Relaxed structures: VSnSe4

Sheets with different numbers of (100) layers were taken from layered VSnSe4, stacked as in the bulk. Indices refer to the conventional cell of the ordered crystal (C2/m). Each sheet stands free in vacuum, and its atoms and in-plane lattice relaxed.

VSnSe4 (C2/m), spin-polarized, relaxed in r2SCAN+D3(BJ):
{"group": "C2/m", "cell": {"a": 13.673, "b": 3.634, "c": 12.757, "beta": 118.4}, "sites": [["Se", "4i", 0.1156, 0, 0.4698], ["Se", "4i", 0.1214, 0, 0.9776], ["Se", "4i", 0.1275, 0.5, 0.2093], ["Se", "4i", 0.1294, 0.5, 0.7487], ["Sn", "4i", 0.2464, 0.5, 0.6289], ["V", "4i", 0.2478, 0, 0.8945]]}

VSnSe4 (C2/m), spin-polarized, relaxed in rVV10:
{"group": "C2/m", "cell": {"a": 13.587, "b": 3.711, "c": 13.062, "beta": 119.16}, "sites": [["Se", "4i", 0.1091, 0, 0.4652], ["Se", "4i", 0.1183, 0, 0.9765], ["Se", "4i", 0.1254, 0.5, 0.7503], ["Se", "4i", 0.126, 0.5, 0.2048], ["Sn", "4i", 0.2444, 0.5, 0.6283], ["V", "4i", 0.2466, 0, 0.8951]]}

A sheet of VSnSe4 (C2/m), 1 layer, spin-polarized, relaxed in r2SCAN+D3(BJ):
12
Lattice="3.5946 0 0 0 12.6766 0 0 0 16.3445" pbc="T T F"
Se 0 5.223 6.547
Se 0 11.585 6.584
Se 1.797 1.818 6.661
Se 1.797 8.662 6.709
Sn 1.797 6.399 8.127
Sn 0 3.064 8.218
V 0 9.75 8.188
V 1.797 12.39 8.157
Se 0 0.802 9.636
Se 0 7.645 9.683
Se 1.797 4.241 9.798
Se 1.797 10.555 9.76

A sheet of VSnSe4 (C2/m), 1 layer, spin-polarized, relaxed in rVV10:
12
Lattice="3.6436 0 0 0 12.8957 0 0 0 16.3445" pbc="T T F"
Se 0 5.299 6.496
Se 1.822 1.794 6.644
Se 0 11.788 6.554
Se 1.822 8.848 6.68
Sn 1.822 6.517 8.109
Sn 0 3.11 8.235
V 0 9.94 8.182
V 1.822 12.583 8.163
Se 0 0.779 9.665
Se 0 7.833 9.701
Se 1.822 4.329 9.849
Se 1.822 10.735 9.791

A sheet of VSnSe4 (C2/m), 2 layers, spin-polarized, relaxed in r2SCAN+D3(BJ):
24
Lattice="3.6092 0 0 0 12.7098 0 0 0 22.2775" pbc="T T F"
Se 0 5.232 6.422
Se 0 11.62 6.542
Se 1.805 1.808 6.576
Se 1.805 8.695 6.626
Sn 1.805 6.405 7.997
Sn 0 3.071 8.097
V 0 9.766 8.116
V 1.805 12.425 8.126
Se 0 0.818 9.552
Se 0 7.633 9.563
Se 1.805 4.257 9.671
Se 1.805 10.558 9.675
Se 1.805 2.01 12.606
Se 1.805 8.419 12.602
Se 0 5.45 12.726
Se 0 11.344 12.714
Sn 0 3.196 14.181
V 1.805 6.552 14.152
V 0 9.211 14.161
Sn 1.805 12.572 14.28
Se 1.805 4.459 15.701
Se 0 7.357 15.736
Se 1.805 10.282 15.651
Se 0 1.035 15.856

A sheet of VSnSe4 (C2/m), 2 layers, spin-polarized, relaxed in rVV10:
24
Lattice="3.6633 0 0 0 12.9575 0 0 0 22.2775" pbc="T T F"
Se 0 5.301 6.383
Se 0 11.84 6.535
Se 1.832 1.777 6.592
Se 1.832 8.898 6.611
Sn 1.832 6.529 7.979
Sn 0 3.117 8.143
V 0 9.965 8.131
V 1.832 12.639 8.158
Se 0 0.785 9.61
Se 0 7.829 9.589
Se 1.832 4.358 9.748
Se 1.832 10.757 9.724
Se 1.832 2.032 12.529
Se 1.832 8.59 12.553
Se 0 5.604 12.668
Se 0 11.518 12.689
Sn 0 3.272 14.134
V 1.832 6.708 14.119
V 0 9.382 14.146
Sn 1.832 12.817 14.299
Se 1.832 4.612 15.685
Se 0 7.507 15.742
Se 1.832 10.449 15.667
Se 0 1.089 15.894
